Relaxed structures from a DFT study of F on Se's site in As2Se3 (P21/c)

They can include metastable forms and reference structures, such as a clean host or a free molecule. Learned potentials proposed many of the starting structures, and made any amorphous part.

A periodic cell (As48FSe71, charge -1), relaxed in r2SCAN+rVV10:
120
Lattice="0.1042 9.9959 12.0943 -0.1042 9.9959 -12.0943 -12.9675 9.9959 -0.0064" pbc="T T T"
Se -2.519 12.033 -10.592
Se -6.547 15.832 -10.347
As -11.392 18.018 -9.285
As -3.912 13.098 -8.864
Se -4.484 10.946 -7.899
Se -0.199 10.92 -7.886
Se -4.304 16.823 -7.602
Se -12.792 17.01 -7.545
Se -8.46 16.985 -7.527
Se -6.677 13.794 -7.224
Se -2.368 13.851 -7.16
As -6.018 11.739 -6.18
As -1.703 11.776 -6.161
As -10.356 21.749 -6.172
As -2.738 8.237 -5.937
As -11.399 18.237 -5.937
As -7.049 18.177 -5.918
Se -2.09 6.194 -4.872
F -3.207 15.912 -4.926
Se -10.763 16.193 -4.869
Se -6.551 16.138 -4.795
Se -8.958 12.975 -4.572
Se -4.649 12.972 -4.563
Se -0.311 13.018 -4.573
Se -8.948 22.965 -4.572
Se -4.264 9.089 -4.23
Se -12.914 19.095 -4.218
Se -8.6 19.089 -4.224
Se -4.13 18.857 -4.136
As -0.824 17.084 -3.418
As -4.85 6.981 -3.212
As -0.536 6.991 -3.19
As -9.197 16.989 -3.196
As -4.984 16.858 -3.09
As -1.707 11.994 -2.851
As -10.366 21.966 -2.85
As -6.031 11.944 -2.839
As -10.376 11.975 -2.848
As -6.021 21.945 -2.84
Se -2.301 4.088 -1.85
Se -10.949 24.086 -1.855
Se -10.957 14.094 -1.848
Se -6.642 14.057 -1.837
Se -2.293 14.104 -1.849
Se -6.251 8.001 -1.503
Se -1.95 7.992 -1.472
Se -10.605 18.008 -1.464
Se -1.986 17.996 -1.52
Se -6.335 17.991 -1.426
Se -0.148 1.194 -1.182
Se -8.824 11.173 -1.168
Se -4.453 11.189 -1.164
Se -0.145 11.194 -1.177
Se -8.8 21.18 -1.178
Se -4.442 21.18 -1.173
As -3.803 3.246 -0.115
As -12.477 13.244 -0.132
As -8.157 13.218 -0.119
As -3.8 13.251 -0.134
As -12.458 23.241 -0.133
As -8.142 23.23 -0.131
As -0.54 16.765 0.043
As -4.873 6.742 0.106
As -0.56 6.749 0.137
As -9.212 16.761 0.122
As -4.896 16.772 0.148
As -9.164 26.769 0.116
Se -12.865 28.793 1.138
Se -8.494 8.793 1.206
Se -4.24 8.761 1.196
Se -12.879 18.794 1.195
Se -8.561 18.803 1.198
Se -4.225 18.815 1.193
Se -11.083 12.021 1.476
Se -6.748 11.998 1.476
Se -2.413 12.011 1.469
Se -11.064 22.013 1.471
Se -6.743 22.002 1.472
Se -2.062 5.876 1.816
Se -10.712 15.898 1.843
Se -2.053 15.901 1.783
Se -10.703 25.899 1.818
Se -6.386 15.902 1.871
As -6.88 7.931 2.848
As -11.305 18.016 2.845
As -2.624 18.004 2.821
As -6.983 18.017 2.861
As -2.784 7.903 2.989
As -12.479 13.038 3.208
As -8.149 13 3.206
As -3.822 13.002 3.2
As -12.472 23.022 3.195
As -8.145 23.015 3.201
Se -8.746 10.887 4.205
Se -4.381 10.88 4.207
Se -0.076 10.902 4.194
Se -8.747 20.901 4.2
Se -12.674 17.014 4.598
Se -8.374 16.99 4.579
Se -4.023 16.998 4.555
Se -10.891 13.809 4.872
Se -6.573 13.77 4.879
Se -2.257 13.781 4.877
Se -10.9 23.803 4.866
As -5.904 11.715 5.914
As -1.593 11.721 5.92
As -10.259 21.751 5.921
As -11.245 18.247 6.168
As -6.968 18.228 6.167
As -2.379 7.52 6.76
Se -10.616 16.198 7.228
Se -6.31 16.181 7.212
Se -4.519 12.955 7.521
Se -0.216 12.993 7.513
Se -8.467 19.085 7.889
Se -12.73 19.166 7.865
As -9.063 16.974 8.903
As -1.611 11.968 9.238
Se -6.519 14.068 10.24
Se -10.483 17.977 10.608

A periodic cell (As48FSe71, charge +1), relaxed in r2SCAN+rVV10:
120
Lattice="0.1042 9.9959 12.0943 -0.1042 9.9959 -12.0943 -12.9675 9.9959 -0.0064" pbc="T T T"
Se -2.542 12.029 -10.582
Se -6.653 15.889 -10.285
As -11.417 18.021 -9.161
As -3.917 13.079 -8.84
Se -4.51 10.947 -7.878
Se -0.24 10.907 -7.871
Se -12.86 17.008 -7.471
Se -8.559 17.004 -7.51
Se -4.253 16.968 -7.509
Se -6.703 13.799 -7.231
Se -2.353 13.851 -7.145
As -6.035 11.767 -6.156
As -10.384 21.733 -6.16
As -1.719 11.782 -6.127
As -2.831 8.259 -5.901
As -11.473 18.243 -5.872
As -7.155 18.263 -5.921
F -2.301 16.732 -5.052
Se -2.218 6.196 -4.851
Se -6.515 16.195 -4.886
Se -10.82 16.182 -4.842
Se -8.982 12.978 -4.571
Se -4.659 13.015 -4.558
Se -0.311 13.016 -4.555
Se -8.974 22.964 -4.567
Se -4.364 9.1 -4.192
Se -4.244 19.028 -4.213
Se -13 19.077 -4.166
Se -8.646 19.086 -4.181
As -4.947 6.99 -3.184
As -0.629 6.955 -3.186
As -4.911 16.921 -3.234
As -9.231 16.96 -3.188
As -10.402 11.985 -2.85
As -6.049 11.976 -2.838
As -1.728 11.999 -2.84
As -10.385 21.969 -2.837
As -6.048 21.965 -2.837
As -12.907 27.09 -2.84
Se -2.341 4.09 -1.832
Se -10.984 14.088 -1.83
Se -6.67 14.076 -1.826
Se -2.301 14.107 -1.831
Se -10.967 24.075 -1.806
Se -6.332 8.016 -1.454
Se -1.721 17.927 -1.456
Se -10.636 17.967 -1.455
Se -6.248 17.967 -1.498
Se -2.028 7.956 -1.446
Se -0.181 1.187 -1.168
Se -8.81 11.183 -1.209
Se -4.456 11.203 -1.185
Se -0.155 11.174 -1.186
Se -8.799 21.168 -1.187
Se -4.472 21.182 -1.17
As -3.841 3.238 -0.095
As -12.498 13.226 -0.113
As -8.17 13.209 -0.102
As -3.815 13.245 -0.117
As -12.489 23.192 -0.095
As -8.165 23.202 -0.106
As -4.97 6.735 0.13
As -0.618 6.715 0.125
As -9.232 16.735 0.129
As -4.881 16.736 0.127
As -9.313 26.662 0.166
As -0.527 16.642 0.294
Se -8.715 8.781 1.144
Se -4.304 8.767 1.213
Se 0.002 8.764 1.205
Se -8.577 18.789 1.176
Se -4.238 18.797 1.167
Se -12.888 28.749 1.238
Se -11.111 11.98 1.481
Se -6.774 11.955 1.475
Se -2.437 11.973 1.473
Se -11.092 21.946 1.486
Se -6.751 21.982 1.483
Se -2.125 5.849 1.844
Se -10.736 15.881 1.851
Se -6.379 15.912 1.858
Se -2.13 15.88 1.925
Se -10.742 25.872 1.937
As -7.108 8.016 2.819
As -2.714 7.958 2.846
As -11.365 17.989 2.837
As -6.992 18.036 2.832
As -2.708 18.027 2.879
As -12.498 13.012 3.213
As -8.17 12.976 3.208
As -3.847 12.97 3.205
As -12.501 22.945 3.216
As -8.168 22.974 3.211
Se -0.129 10.842 4.236
Se -8.762 10.867 4.22
Se -4.439 10.863 4.217
Se -8.758 20.862 4.218
Se -12.705 16.947 4.594
Se -8.392 17.016 4.561
Se -4.132 17.028 4.597
Se -10.888 13.78 4.856
Se -6.586 13.781 4.862
Se -2.269 13.766 4.869
Se -10.927 23.758 4.867
As -5.945 11.741 5.939
As -1.639 11.73 5.946
As -10.266 21.724 5.937
As -2.712 8.178 6.117
As -11.266 18.183 6.125
As -7.022 18.265 6.165
Se -10.585 16.149 7.211
Se -6.491 16.209 7.286
Se -4.552 12.989 7.525
Se -0.24 12.968 7.531
Se -12.795 19.017 7.879
Se -8.561 19.146 7.877
As -9.036 17.004 8.858
As -1.653 11.974 9.262
Se -6.557 14.076 10.259
Se -10.645 18.019 10.575

A periodic cell (As24FSe35, charge +1), relaxed in r2SCAN+rVV10:
60
Lattice="0 9.9959 0 0.1042 0 12.0943 12.9675 0 0.0064" pbc="T T T"
As 3.714 6.697 0.124
As 8.145 6.687 0.124
As 12.439 6.693 0.14
Se 8.79 8.742 1.168
Se 0.083 8.76 1.174
Se 4.382 8.75 1.15
Se 1.955 1.968 1.508
Se 6.266 1.964 1.507
Se 10.639 1.94 1.557
Se 6.584 5.868 1.817
Se 10.923 5.823 1.883
Se 2.212 5.859 1.861
As 5.959 7.984 2.809
As 10.387 7.971 2.808
As 1.644 7.981 2.867
As 0.562 3.015 3.214
As 4.855 2.998 3.203
As 9.257 2.944 3.281
Se 4.271 0.898 4.229
Se 8.532 0.809 4.316
Se 12.928 0.926 4.272
Se 4.553 6.987 4.543
Se 0.214 7.033 4.609
Se 8.985 7.088 4.673
Se 2.121 3.802 4.879
Se 6.45 3.797 4.857
Se 10.733 3.827 4.972
As 9.951 8.935 5.796
As 2.754 1.755 5.945
As 6.968 1.807 6.041
As 11.495 1.822 6.024
As 1.66 8.231 6.18
As 5.924 8.23 6.153
Se 2.342 6.169 7.196
Se 6.633 6.181 7.167
Se 4.161 2.971 7.549
Se 8.445 2.97 7.582
Se 12.854 3.058 7.606
F 11.136 6.593 7.633
Se 0.098 9.02 7.874
Se 4.452 9.051 7.911
Se 8.821 9.151 7.896
As 8.258 6.926 8.774
As 12.452 6.893 8.815
As 3.872 6.918 8.898
As 2.774 1.919 9.267
As 7.079 1.92 9.328
As 11.438 1.969 9.291
Se 2.188 4.037 10.272
Se 6.513 4.045 10.303
Se 10.808 4.055 10.322
Se 2.421 7.91 10.597
Se 6.887 7.894 10.556
Se 11.157 7.924 10.598
Se 4.335 1.145 10.941
Se 8.681 1.121 10.961
Se 12.983 1.15 10.954
As 0.676 3.2 11.99
As 4.977 3.195 11.997
As 9.311 3.166 12.036

A periodic cell (As24FSe35, charge +1), relaxed in r2SCAN+rVV10:
60
Lattice="0 9.9959 0 0.1042 0 12.0943 12.9675 0 0.0064" pbc="T T T"
As 3.703 6.698 0.098
As 8.143 6.702 0.128
As 12.436 6.701 0.141
Se 4.353 8.755 1.132
Se 0.076 8.766 1.175
Se 8.784 8.757 1.174
Se 1.953 1.98 1.501
Se 6.269 1.988 1.504
Se 10.635 1.956 1.559
Se 6.57 5.902 1.818
Se 2.209 5.88 1.853
Se 10.918 5.853 1.889
As 5.921 8.009 2.808
As 10.381 7.996 2.822
As 1.647 7.999 2.869
As 0.558 3.032 3.203
As 4.848 3.011 3.2
As 9.27 2.963 3.294
Se 4.279 0.903 4.224
Se 8.514 0.823 4.311
Se 12.921 0.941 4.266
Se 4.526 7.005 4.546
Se 0.204 7.04 4.594
Se 8.969 7.124 4.681
Se 2.115 3.806 4.877
Se 6.437 3.812 4.859
Se 10.745 3.861 4.975
As 9.921 8.981 5.803
As 2.759 1.76 5.939
As 6.964 1.823 6.046
As 11.492 1.844 6.023
As 1.628 8.242 6.186
As 5.883 8.263 6.156
Se 2.317 6.172 7.185
Se 6.616 6.223 7.168
Se 4.165 2.983 7.541
Se 8.44 2.997 7.579
Se 12.869 3.055 7.609
F 11.151 6.513 7.688
Se 13.017 9.025 7.873
Se 4.411 9.083 7.912
Se 8.8 9.192 7.912
As 12.458 6.896 8.85
As 8.241 6.96 8.775
As 3.838 6.941 8.884
As 2.776 1.937 9.264
As 7.081 1.946 9.327
As 11.436 1.981 9.289
Se 2.183 4.056 10.264
Se 6.516 4.072 10.303
Se 10.807 4.069 10.323
Se 2.393 7.92 10.593
Se 6.872 7.908 10.561
Se 11.145 7.937 10.616
Se 4.343 1.174 10.936
Se 8.675 1.132 10.959
Se 12.977 1.16 10.953
As 0.672 3.211 11.983
As 4.979 3.224 11.996
As 9.309 3.177 12.033

A periodic cell (As24FSe35, charge -1), relaxed in r2SCAN+rVV10:
60
Lattice="0 9.9959 0 0.1042 0 12.0943 12.9675 0 0.0064" pbc="T T T"
As 3.779 6.753 0.146
As 8.103 6.765 0.101
As 12.428 6.706 0.202
Se 8.726 8.827 1.12
Se 0.142 8.774 1.189
Se 4.403 8.796 1.2
Se 1.874 2.003 1.512
Se 6.268 2.014 1.503
Se 10.572 2.114 1.508
Se 6.569 5.903 1.805
Se 2.27 5.869 1.866
Se 10.873 5.923 1.884
As 6.026 8.009 2.844
As 1.668 7.973 2.885
As 10.242 8.059 2.869
As 0.432 3.005 3.23
As 4.836 3.014 3.211
As 9.211 3.245 3.238
Se 4.232 0.898 4.203
Se 12.762 0.878 4.2
Se 8.76 1.051 4.242
Se 0.214 6.983 4.595
Se 4.63 7.005 4.57
Se 8.855 7.078 4.55
Se 2.017 3.772 4.891
Se 6.383 3.796 4.888
Se 10.758 3.945 4.948
As 2.699 1.719 5.914
As 11.238 1.724 5.908
As 7.147 1.766 5.92
As 10.29 8.338 6.145
As 1.627 8.199 6.178
As 6.037 8.256 6.162
Se 2.365 6.162 7.215
Se 6.685 6.202 7.212
Se 4.11 2.934 7.517
Se 12.776 2.874 7.525
Se 8.474 3.042 7.547
Se 8.774 9.19 7.764
F 11.535 6.118 7.897
Se 0.083 8.944 7.897
Se 4.486 9.081 7.874
As 8.278 7.056 8.817
As 3.93 6.968 8.886
As 12.723 6.824 9.018
As 11.384 1.915 9.244
As 2.725 1.929 9.266
As 7.072 1.993 9.253
Se 6.445 4.107 10.247
Se 10.808 4.057 10.218
Se 2.161 4.049 10.263
Se 6.808 7.94 10.579
Se 11.204 7.883 10.605
Se 2.51 7.986 10.605
Se 4.311 1.176 10.945
Se 8.612 1.217 10.938
Se 12.947 1.152 10.941
As 0.61 3.211 11.968
As 4.968 3.228 11.978
As 9.298 3.286 11.959

A periodic cell (As24FSe35, atomic moments summing to 0.5 μB), relaxed in r2SCAN+rVV10:
60
Lattice="0 9.9959 0 0.1042 0 12.0943 12.9675 0 0.0064" pbc="T T T"
As 3.752 6.713 0.127
As 8.123 6.711 0.125
As 12.416 6.676 0.173
Se 0.082 8.753 1.182
Se 4.382 8.764 1.175
Se 8.737 8.779 1.153
Se 1.906 1.963 1.472
Se 6.282 1.968 1.48
Se 10.565 2.061 1.521
Se 6.559 5.889 1.813
Se 2.248 5.873 1.859
Se 10.873 5.871 1.871
As 5.975 7.998 2.836
As 10.285 8.004 2.845
As 1.638 7.98 2.868
As 0.538 3.028 3.188
As 4.83 2.976 3.161
As 9.179 3.153 3.219
Se 4.253 0.867 4.196
Se 12.857 0.941 4.213
Se 8.593 1.018 4.17
Se 0.218 6.967 4.574
Se 4.583 6.982 4.56
Se 8.86 7.048 4.574
Se 2.133 3.787 4.843
Se 6.339 3.805 4.856
Se 10.734 3.907 4.933
As 2.741 1.733 5.907
As 7.052 1.761 5.891
As 11.375 1.829 5.936
As 10.247 8.406 6.017
As 1.614 8.156 6.194
As 5.99 8.187 6.17
Se 2.34 6.105 7.205
Se 6.638 6.125 7.199
Se 4.156 2.933 7.523
Se 8.449 2.967 7.507
Se 12.809 2.991 7.537
F 11.257 6.23 7.816
Se 8.846 9.014 7.848
Se 13.024 8.896 7.913
Se 4.485 9.022 7.895
As 8.244 6.878 8.831
As 12.532 6.772 8.942
As 3.884 6.9 8.886
As 2.765 1.901 9.242
As 7.084 1.913 9.23
As 11.395 1.953 9.227
Se 6.474 4.019 10.236
Se 10.783 4.054 10.236
Se 2.19 4.016 10.252
Se 2.456 7.918 10.59
Se 6.854 7.879 10.566
Se 11.158 7.878 10.612
Se 4.336 1.104 10.9
Se 8.668 1.145 10.901
Se 12.941 1.146 10.905
As 0.642 3.189 11.946
As 4.976 3.155 11.956
As 9.272 3.208 11.957

A periodic cell (As48FSe71, atomic moments summing to 0.5 μB), relaxed in r2SCAN+rVV10:
120
Lattice="0.1042 9.9959 12.0943 -0.1042 9.9959 -12.0943 -12.9675 9.9959 -0.0064" pbc="T T T"
Se -2.506 12.089 -10.584
Se -6.494 15.929 -10.262
As -11.381 18.055 -9.246
As -3.891 13.137 -8.847
Se -4.477 10.996 -7.898
Se -0.218 10.961 -7.889
Se -12.787 17.049 -7.515
Se -8.485 17.047 -7.525
Se -6.682 13.833 -7.23
Se -2.327 13.906 -7.147
As -6.01 11.79 -6.173
As -10.337 21.768 -6.178
As -1.695 11.822 -6.143
As -2.75 8.295 -5.915
As -11.394 18.285 -5.919
As -7.087 18.28 -5.928
Se -2.11 6.239 -4.864
Se -10.753 16.229 -4.871
Se -6.461 16.217 -4.885
Se -8.953 13.008 -4.58
Se -4.632 13.024 -4.567
Se -0.269 13.018 -4.558
Se -8.938 22.995 -4.58
F -1.769 16.344 -4.27
Se -4.264 9.134 -4.194
Se -12.904 19.127 -4.194
Se -8.586 19.118 -4.192
Se -4.208 19.076 -4.239
As -4.829 16.939 -3.259
As -4.857 7.014 -3.205
As -0.532 7.012 -3.2
As -9.181 17 -3.2
As -0.486 16.891 -3.15
As -10.36 12.003 -2.85
As -6.034 12 -2.845
As -1.688 11.998 -2.845
As -10.337 21.987 -2.843
As -6.004 21.995 -2.839
Se -10.95 14.118 -1.852
Se -2.298 14.112 -1.866
Se -2.295 4.131 -1.842
Se -6.632 14.115 -1.85
Se -10.924 24.103 -1.844
Se -6.265 8.021 -1.477
Se -1.938 8.014 -1.469
Se -1.895 17.948 -1.467
Se -10.588 18.007 -1.466
Se -6.182 17.966 -1.517
Se -0.14 1.225 -1.179
Se -8.783 11.217 -1.187
Se -4.453 11.221 -1.183
Se -0.121 11.215 -1.171
Se -8.751 21.21 -1.183
Se -4.434 21.225 -1.161
As -3.803 3.294 -0.108
As -12.465 13.27 -0.129
As -8.135 13.264 -0.124
As -3.802 13.278 -0.142
As -12.444 23.26 -0.124
As -8.116 23.261 -0.125
As -4.872 6.782 0.115
As -0.548 6.773 0.123
As -9.192 16.771 0.126
As -4.816 16.762 0.131
As -9.194 26.765 0.121
As -0.516 16.739 0.166
Se -8.549 8.83 1.167
Se -4.226 8.827 1.179
Se -12.88 18.815 1.19
Se -8.538 18.821 1.175
Se -4.198 18.826 1.172
Se -12.856 28.81 1.174
Se -11.076 12.039 1.473
Se -6.725 12.039 1.467
Se -2.412 12.068 1.471
Se -11.057 22.025 1.476
Se -6.714 22.041 1.478
Se -2.065 5.909 1.835
Se -10.698 15.919 1.848
Se -6.358 15.933 1.841
Se -2.042 15.925 1.887
Se -10.68 25.927 1.866
As -6.969 8.048 2.837
As -2.652 8.021 2.835
As -6.958 18.05 2.838
As -11.312 18.025 2.859
As -2.631 18.058 2.855
As -8.133 13.047 3.195
As -12.463 13.066 3.205
As -3.82 13.108 3.183
As -12.467 23.039 3.201
As -8.142 23.036 3.197
Se -8.723 10.93 4.19
Se -0.118 10.931 4.201
Se -4.4 10.981 4.166
Se -8.733 20.921 4.197
Se -4.076 7.058 4.584
Se -12.714 17.016 4.578
Se -8.364 17.042 4.569
Se -4.046 17.066 4.584
Se -10.864 13.824 4.858
Se -6.567 13.834 4.867
Se -2.24 13.857 4.853
Se -10.887 23.815 4.864
As -5.903 11.782 5.911
As -1.631 11.791 5.915
As -10.244 21.767 5.92
As -2.732 8.471 6.006
As -11.328 18.248 6.178
As -6.978 18.279 6.173
Se -10.628 16.198 7.208
Se -6.33 16.229 7.225
Se -4.51 13.013 7.517
Se -0.21 13.003 7.516
Se -12.885 19.012 7.89
Se -8.497 19.114 7.896
As -9.077 16.99 8.886
As -1.613 12.006 9.251
Se -6.507 14.116 10.243
Se -10.511 17.984 10.613

A periodic cell (As24FSe35, atomic moments summing to 0.5 μB), relaxed in r2SCAN+rVV10:
60
Lattice="0 9.9959 0 0.1042 0 12.0943 12.9675 0 0.0064" pbc="T T T"
As 12.451 6.752 0.106
As 8.076 6.747 0.184
As 3.747 6.767 0.16
Se 0.067 8.816 1.183
Se 4.389 8.812 1.231
Se 8.756 8.785 1.234
Se 1.935 2.04 1.476
Se 6.269 1.998 1.493
Se 10.602 2.027 1.486
Se 10.934 5.877 1.812
Se 2.215 5.921 1.866
Se 6.54 5.908 1.875
As 1.642 8.044 2.852
As 5.961 8.018 2.891
As 10.316 7.952 2.905
As 4.866 3.009 3.216
As 0.531 3.054 3.199
As 9.21 3.054 3.222
Se 4.239 0.902 4.207
Se 8.658 0.911 4.21
Se 12.942 0.924 4.197
Se 8.851 6.873 4.516
Se 4.573 6.99 4.614
Se 0.259 7.054 4.614
Se 2.106 3.824 4.871
Se 6.434 3.76 4.895
Se 10.757 3.806 4.935
As 7.105 1.694 5.912
As 11.445 1.748 5.94
As 2.74 1.769 5.924
As 5.995 8.178 6.23
As 1.706 8.256 6.188
As 10.325 7.455 6.429
F 9.877 5.889 7.163
Se 6.526 6.113 7.31
Se 2.306 6.204 7.268
Se 8.472 2.917 7.54
Se 4.167 2.96 7.523
Se 12.792 3.056 7.523
Se 8.899 8.825 7.868
Se 4.476 9.083 7.927
Se 0.224 9.168 7.911
As 12.331 7.098 8.702
As 3.869 6.975 8.949
As 8.096 6.837 9.007
As 2.745 1.968 9.24
As 11.416 1.99 9.231
As 7.086 1.9 9.264
Se 2.173 4.09 10.233
Se 10.796 4.091 10.23
Se 6.494 4.024 10.261
Se 11.154 7.992 10.591
Se 2.446 7.988 10.659
Se 6.774 7.994 10.676
Se 4.287 1.177 10.936
Se 8.682 1.152 10.922
Se 12.97 1.209 10.917
As 4.97 3.216 11.983
As 9.302 3.227 11.959
As 0.649 3.261 11.954

A periodic cell (As24FSe35, charge +1), relaxed in HSE06:
60
Lattice="0 9.9959 0 0.1042 0 12.0943 12.9675 0 0.0064" pbc="T T T"
As 3.664 6.684 0.147
As 8.055 6.732 0.127
As 12.468 6.633 0.321
Se 4.261 8.792 1.098
Se 8.722 8.78 1.142
Se 0.108 8.735 1.239
Se 1.908 2.007 1.495
Se 6.25 2.008 1.475
Se 10.596 2.06 1.513
Se 6.432 5.953 1.756
Se 2.252 5.899 1.914
Se 10.813 5.883 1.89
As 5.881 8.073 2.747
As 10.245 8.015 2.831
As 1.686 8.028 2.901
As 0.526 3.023 3.211
As 4.862 3.003 3.197
As 9.22 3.073 3.241
Se 4.273 0.911 4.213
Se 12.887 0.941 4.233
Se 8.639 0.967 4.231
Se 4.591 7.06 4.531
Se 8.814 7.059 4.541
Se 0.309 6.996 4.606
Se 2.107 3.792 4.856
Se 6.414 3.797 4.853
Se 10.759 3.852 4.931
As 2.747 1.758 5.9
As 7.1 1.784 5.917
As 11.407 1.811 5.95
As 10.25 8.192 6.117
As 5.973 8.261 6.145
As 1.743 8.171 6.163
F 10.753 6.749 7.006
Se 2.435 6.139 7.205
Se 6.509 6.202 7.225
Se 4.145 2.948 7.509
Se 8.468 2.99 7.529
Se 12.812 2.987 7.543
Se 4.447 9.102 7.848
Se 0.206 8.943 7.898
Se 8.794 9.008 7.856
As 8.152 6.913 8.842
As 3.96 6.982 8.846
As 2.747 1.979 9.232
As 7.106 1.963 9.25
As 11.426 1.978 9.255
As 0.249 7.048 9.289
Se 6.491 4.042 10.271
Se 2.183 4.059 10.287
Se 10.844 4.06 10.273
Se 2.362 7.996 10.52
Se 6.838 7.942 10.578
Se 11.452 7.9 10.66
Se 4.328 1.188 10.868
Se 8.676 1.203 10.913
Se 12.972 1.187 10.927
As 0.646 3.21 11.974
As 4.967 3.198 11.964
As 9.321 3.236 11.971

A periodic cell (As24FSe35, net moment 1 μB), relaxed in HSE06:
60
Lattice="0 9.9959 0 0.1042 0 12.0943 12.9675 0 0.0064" pbc="T T T"
As 3.74 6.737 0.144
As 8.119 6.736 0.153
As 12.438 6.716 0.194
Se 0.097 8.777 1.197
Se 4.378 8.78 1.179
Se 8.741 8.794 1.165
Se 1.876 2.041 1.499
Se 6.247 2.047 1.496
Se 10.562 2.127 1.531
Se 6.563 5.941 1.836
Se 2.231 5.925 1.864
Se 10.88 5.922 1.869
As 5.966 8.04 2.836
As 10.291 8.033 2.84
As 1.657 8.024 2.87
As 4.836 3.027 3.209
As 0.509 3.071 3.218
As 9.197 3.196 3.24
Se 4.25 0.929 4.215
Se 12.831 0.987 4.218
Se 8.647 1.073 4.212
Se 0.25 7.048 4.585
Se 4.605 7.039 4.573
Se 8.869 7.1 4.565
Se 2.091 3.795 4.879
Se 6.372 3.808 4.885
Se 10.746 3.917 4.942
As 2.725 1.748 5.913
As 7.085 1.783 5.914
As 11.349 1.836 5.942
As 10.188 8.489 6.016
As 1.639 8.207 6.209
As 5.981 8.234 6.194
Se 2.342 6.165 7.216
Se 6.633 6.185 7.213
Se 4.12 2.923 7.533
Se 8.446 2.973 7.547
Se 12.789 2.948 7.557
F 11.297 6.336 7.842
Se 0.096 8.943 7.92
Se 4.462 9.046 7.901
Se 8.802 9.051 7.863
As 8.229 6.92 8.844
As 3.877 6.942 8.892
As 12.57 6.846 8.966
As 2.746 1.928 9.267
As 7.078 1.945 9.269
As 11.393 1.954 9.266
Se 2.167 4.028 10.269
Se 6.468 4.04 10.259
Se 10.795 4.051 10.26
Se 2.467 7.928 10.607
Se 6.859 7.885 10.589
Se 11.194 7.91 10.644
Se 4.319 1.173 10.925
Se 8.643 1.197 10.943
Se 12.942 1.182 10.939
As 0.62 3.226 11.959
As 4.958 3.214 11.967
As 9.281 3.253 11.968

A periodic cell (As24FSe35, charge -1), relaxed in HSE06:
60
Lattice="0 9.9959 0 0.1042 0 12.0943 12.9675 0 0.0064" pbc="T T T"
As 3.784 6.797 0.137
As 8.058 6.764 0.144
As 12.405 6.789 0.074
Se 0.094 8.806 1.169
Se 8.69 8.773 1.216
Se 4.461 8.782 1.253
Se 6.228 2.033 1.499
Se 1.892 2.077 1.492
Se 10.574 2.082 1.522
Se 10.886 5.907 1.73
Se 2.247 5.931 1.811
Se 6.501 5.857 1.769
As 1.668 8.032 2.805
As 6.073 7.925 2.877
As 10.184 7.893 2.936
As 4.855 3.026 3.235
As 0.519 3.084 3.223
As 9.191 3.108 3.252
Se 4.228 0.925 4.211
Se 8.657 0.965 4.214
Se 12.912 0.975 4.206
Se 8.805 6.812 4.456
Se 4.639 6.973 4.591
Se 0.325 7.057 4.57
Se 2.097 3.818 4.89
Se 6.424 3.755 4.903
Se 10.723 3.849 4.945
As 7.1 1.701 5.902
As 2.725 1.762 5.916
As 11.402 1.782 5.922
As 6.047 8.137 6.194
As 1.736 8.238 6.167
As 10.611 7.49 6.782
F 9.877 5.905 7.179
Se 6.55 6.122 7.324
Se 2.35 6.215 7.252
Se 4.135 2.914 7.54
Se 8.442 2.888 7.549
Se 12.772 2.998 7.53
Se 0.226 9.169 7.82
Se 8.961 8.82 7.943
Se 4.512 9.055 7.859
As 12.255 7.114 8.69
As 3.892 6.996 8.922
As 8.11 6.847 9.01
As 11.405 1.975 9.25
As 2.732 1.941 9.265
As 7.088 1.888 9.287
Se 6.468 3.989 10.263
Se 2.167 4.05 10.256
Se 10.81 4.061 10.265
Se 2.501 8.008 10.633
Se 6.758 7.973 10.645
Se 11.1 8.013 10.582
Se 4.272 1.163 10.948
Se 12.953 1.215 10.931
Se 8.669 1.185 10.959
As 4.941 3.207 11.972
As 9.304 3.246 11.978
As 0.628 3.263 11.955

A periodic cell (As24FSe35, charge +1), relaxed in DD-RSH-CAM:
60
Lattice="0 9.9959 0 0.1042 0 12.0943 12.9675 0 0.0064" pbc="T T T"
As 3.663 6.686 0.146
As 8.056 6.733 0.131
As 12.47 6.635 0.322
Se 4.26 8.793 1.098
Se 8.721 8.78 1.147
Se 0.108 8.735 1.24
Se 1.906 2.005 1.495
Se 6.25 2.008 1.474
Se 10.596 2.06 1.514
Se 6.432 5.955 1.758
Se 2.252 5.901 1.915
Se 10.814 5.884 1.889
As 5.878 8.074 2.748
As 10.247 8.014 2.831
As 1.686 8.029 2.9
As 0.528 3.024 3.21
As 4.863 3.002 3.197
As 9.222 3.074 3.241
Se 4.273 0.912 4.214
Se 12.884 0.943 4.231
Se 8.639 0.969 4.232
Se 4.591 7.061 4.533
Se 8.82 7.059 4.543
Se 0.311 6.993 4.603
Se 2.107 3.793 4.855
Se 6.413 3.798 4.852
Se 10.759 3.854 4.929
As 2.747 1.76 5.899
As 7.101 1.786 5.916
As 11.404 1.814 5.948
As 10.255 8.192 6.117
As 5.973 8.258 6.147
As 1.74 8.166 6.165
F 10.75 6.768 6.996
Se 2.433 6.137 7.209
Se 6.51 6.2 7.225
Se 4.143 2.951 7.508
Se 8.467 2.991 7.529
Se 12.811 2.984 7.541
Se 4.446 9.102 7.847
Se 0.201 8.934 7.899
Se 8.801 9.002 7.856
As 8.15 6.909 8.843
As 3.958 6.983 8.846
As 2.748 1.979 9.23
As 7.108 1.962 9.249
As 11.425 1.979 9.255
As 0.249 7.044 9.293
Se 6.491 4.04 10.271
Se 2.182 4.058 10.288
Se 10.843 4.058 10.275
Se 2.363 7.996 10.518
Se 6.841 7.94 10.579
Se 11.456 7.905 10.663
Se 4.329 1.188 10.865
Se 8.675 1.202 10.913
Se 12.97 1.187 10.927
As 0.645 3.208 11.974
As 4.967 3.196 11.963
As 9.321 3.234 11.972
